Relaxed structures: KO3Br

Films of KO3Br with (11-20) faces were cut to different thicknesses. Each has the bulk's composition, and bare surfaces. The in-plane lattice was held at the bulk's, and all atoms relaxed.

KO3Br (R3m), relaxed in PBEsol:
{"group": "R3m", "cell": {"a": 5.924, "c": 8.278}, "sites": [["Br", "3a", 0, 0, 0.4937], ["K", "3a", 0, 0, 0.9888], ["O", "9b", 0.1847, 0.3694, 0.2442]]}

The (11-20) surface of KO3Br (R3m), 5.9 Å film, relaxed in PBEsol:
10
Lattice="6.4927 0 0 -0.5437 4.3608 0 0 0 18.6037" pbc="T T F"
O 1.176 2.243 6.871
Br -0.194 2.203 7.814
K 2.948 0.198 7.915
O 5.848 0.592 7.886
O 0.386 2.549 9.35
O 3.632 2.549 9.254
K 6.195 0.198 10.689
O 2.602 0.592 10.718
Br 3.053 2.203 10.79
O 4.422 2.243 11.733

The (11-20) surface of KO3Br (R3m), 8.9 Å film, relaxed in PBEsol:
15
Lattice="6.4927 0 0 -0.5437 4.3608 0 0 0 21.5657" pbc="T T F"
O 1.361 2.143 6.848
Br -0.076 2.168 7.69
O 5.881 0.585 7.752
K 3.093 0.191 7.956
O 0.41 2.519 9.252
O 3.723 2.567 9.462
K 6.177 0.096 10.783
O 2.541 0.619 10.783
Br 2.73 2.289 10.783
O 3.723 2.567 12.104
O 0.41 2.519 12.313
K 3.093 0.191 13.609
O 5.881 0.585 13.813
Br -0.076 2.168 13.875
O 1.361 2.143 14.718

The (11-20) surface of KO3Br (R3m), 11.8 Å film, relaxed in PBEsol:
20
Lattice="6.4927 0 0 -0.5437 4.3608 0 0 0 24.5277" pbc="T T F"
O 1.328 2.179 6.881
O 5.918 0.548 7.792
Br -0.086 2.147 7.761
K 3.098 0.185 7.918
O 0.431 2.464 9.322
O 3.736 2.544 9.363
Br 2.831 2.265 10.745
K 6.288 0.087 10.812
O 2.623 0.6 10.755
O 3.902 2.548 12.001
O 0.655 2.548 12.526
K 3.041 0.087 13.715
O 5.87 0.6 13.773
Br 6.077 2.265 13.783
O 0.49 2.544 15.164
O 3.677 2.464 15.206
K 6.345 0.185 16.609
O 2.671 0.548 16.736
Br 3.16 2.147 16.767
O 4.574 2.179 17.647

The (11-20) surface of KO3Br (R3m), 14.8 Å film, relaxed in PBEsol:
25
Lattice="6.4927 0 0 -0.5437 4.3608 0 0 0 27.4897" pbc="T T F"
O 1.414 2.133 6.857
Br -0.019 2.14 7.706
O 5.953 0.551 7.759
K 3.156 0.167 7.948
O 0.471 2.481 9.27
O 3.785 2.54 9.435
K 6.277 0.078 10.775
O 2.617 0.589 10.764
Br 2.817 2.254 10.774
O 3.832 2.532 12.078
O 0.585 2.532 12.426
K 3.071 0.086 13.745
O 5.862 0.589 13.745
Br 6.085 2.251 13.745
O 0.585 2.532 15.064
O 3.832 2.532 15.412
K 6.277 0.078 16.715
O 2.617 0.589 16.725
Br 2.817 2.254 16.716
O 3.785 2.54 18.055
O 0.471 2.481 18.219
K 3.156 0.167 19.542
O 5.953 0.551 19.731
Br -0.019 2.14 19.783
O 1.414 2.133 20.633
